Relaxed structures: Ni3Si4

In Ni3Si4, a fraction x of the Si atoms was replaced by Ge. Every composition used one cell of 14 atoms with 8 of these sites, and the atoms and the lattice relaxed.

Ni3Si4 (C2/m), relaxed in r2SCAN (VASP):
{"group": "C2/m", "cell": {"a": 6.246, "b": 3.623, "c": 8.168, "beta": 104.87}, "sites": [["Ni", "2a", 0, 0, 0], ["Ni", "4i", 0.0992, 0, 0.2982], ["Si", "4i", 0.116, 0.5, 0.8501], ["Si", "4i", 0.1976, 0, 0.5908]]}

Ni3Si4 (C2/m), relaxed in PBEsol (VASP):
{"group": "C2/m", "cell": {"a": 6.233, "b": 3.617, "c": 8.163, "beta": 104.83}, "sites": [["Ni", "2a", 0, 0, 0], ["Ni", "4i", 0.0992, 0, 0.2976], ["Si", "4i", 0.1167, 0.5, 0.853], ["Si", "4i", 0.1978, 0, 0.5915]]}

Ni6Si7Ge (Pm), relaxed in PBEsol (VASP):
{"group": "Pm", "cell": {"a": 6.253, "b": 3.636, "c": 8.22, "beta": 104.83}, "sites": [["Ge", "1a", 0.1982, 0, 0.5938], ["Ni", "1a", 0.0044, 0, 0.9995], ["Ni", "1a", 0.0954, 0, 0.2936], ["Ni", "1a", 0.891, 0, 0.7034], ["Ni", "1b", 0.4127, 0.5, 0.7064], ["Ni", "1b", 0.4947, 0.5, 0.0007], ["Ni", "1b", 0.6019, 0.5, 0.2959], ["Si", "1a", 0.3852, 0, 0.1497], ["Si", "1a", 0.6219, 0, 0.8629], ["Si", "1a", 0.7988, 0, 0.4068], ["Si", "1b", 0.1134, 0.5, 0.8545], ["Si", "1b", 0.3036, 0.5, 0.4036], ["Si", "1b", 0.6977, 0.5, 0.5873], ["Si", "1b", 0.8812, 0.5, 0.1419]]}

Ni3Si2Ge2 (Cm), relaxed in r2SCAN (VASP):
{"group": "Cm", "cell": {"a": 6.378, "b": 3.677, "c": 8.359, "beta": 104.8}, "sites": [["Ge", "2a", 0.1191, 0.5, 0.8558], ["Ge", "2a", 0.3031, 0.5, 0.4086], ["Ni", "2a", 0.0013, 0, 0.0033], ["Ni", "2a", 0.0975, 0, 0.2933], ["Ni", "2a", 0.4009, 0.5, 0.7025], ["Si", "2a", 0.1971, 0, 0.5923], ["Si", "2a", 0.3811, 0, 0.1443]]}

Ni3Si2Ge2 (Cm), relaxed in PBEsol (VASP):
{"group": "Cm", "cell": {"a": 6.373, "b": 3.666, "c": 8.342, "beta": 104.8}, "sites": [["Ge", "2a", 0.1968, 0, 0.5923], ["Ge", "2a", 0.3802, 0, 0.1428], ["Ni", "2a", 0.0991, 0, 0.297], ["Ni", "2a", 0.4025, 0.5, 0.7073], ["Ni", "2a", 0.4989, 0.5, 0.9969], ["Si", "2a", 0.1197, 0.5, 0.8571], ["Si", "2a", 0.3028, 0.5, 0.4065]]}

Ni3SiGe3 (Cm), relaxed in r2SCAN (VASP):
{"group": "Cm", "cell": {"a": 6.444, "b": 3.71, "c": 8.419, "beta": 104.86}, "sites": [["Ge", "2a", 0.1175, 0.5, 0.8505], ["Ge", "2a", 0.3045, 0.5, 0.4122], ["Ge", "2a", 0.3802, 0, 0.1425], ["Ni", "2a", 0.0001, 0, 0.9998], ["Ni", "2a", 0.0993, 0, 0.2983], ["Ni", "2a", 0.4008, 0.5, 0.7023], ["Si", "2a", 0.1976, 0, 0.5943]]}

Ni3SiGe3 (Cm), relaxed in PBEsol (VASP):
{"group": "Cm", "cell": {"a": 6.432, "b": 3.704, "c": 8.395, "beta": 104.88}, "sites": [["Ge", "2a", 0.1179, 0.5, 0.8521], ["Ge", "2a", 0.3042, 0.5, 0.4109], ["Ge", "2a", 0.3801, 0, 0.1416], ["Ni", "2a", 0, 0, 0.9997], ["Ni", "2a", 0.0992, 0, 0.2976], ["Ni", "2a", 0.4008, 0.5, 0.7026], ["Si", "2a", 0.1978, 0, 0.5954]]}

Ni3Ge4 (C2/m), relaxed in r2SCAN (VASP):
{"group": "C2/m", "cell": {"a": 6.511, "b": 3.74, "c": 8.522, "beta": 104.84}, "sites": [["Ge", "4i", 0.1207, 0.5, 0.8592], ["Ge", "4i", 0.1969, 0, 0.5938], ["Ni", "2a", 0, 0, 0], ["Ni", "4i", 0.0977, 0, 0.2926]]}

Ni3Ge4 (C2/m), relaxed in PBEsol (VASP):
{"group": "C2/m", "cell": {"a": 6.498, "b": 3.734, "c": 8.493, "beta": 104.86}, "sites": [["Ge", "4i", 0.1209, 0.5, 0.8599], ["Ge", "4i", 0.1974, 0, 0.5951], ["Ni", "2a", 0, 0, 0], ["Ni", "4i", 0.0975, 0, 0.2922]]}
